Relaxed structures: SiO2

In SiO2, every Si atom was replaced by Ti, Ge or Sn. Each began in the structure of SiO2, and the atoms and the lattice relaxed within its symmetry.

SiO2 (Fd-3m), unstable to distortion according to a learned potential, relaxed in PBEsol (GPAW):
{"group": "Fd-3m", "origin": 2, "cell": {"a": 7.474}, "sites": [["O", "16c", 0, 0, 0], ["Si", "8a", 0.125, 0.125, 0.125]]}

SnO2 (Fd-3m), unstable to distortion according to a learned potential, relaxed in PBEsol (GPAW):
{"group": "Fd-3m", "origin": 2, "cell": {"a": 8.823}, "sites": [["O", "16c", 0, 0, 0], ["Sn", "8a", 0.125, 0.125, 0.125]]}
